Relaxed structures: HfSnO4

In HfSnO4, every Sn atom was replaced by V, Zr or Nb. Each began in the structure of HfSnO4, and the atoms and the lattice relaxed within its symmetry.

HfVO4 (P-4m2), held on the lattice of HfSnO4, spin-polarized, relaxed in PBE (VASP):
{"group": "P-4m2", "cell": {"a": 3.594, "c": 5.404}, "sites": [["Hf", "1c", 0.5, 0.5, 0.5], ["O", "2g", 0, 0.5, 0.1524], ["O", "2g", 0, 0.5, 0.6727], ["V", "1a", 0, 0, 0]]}
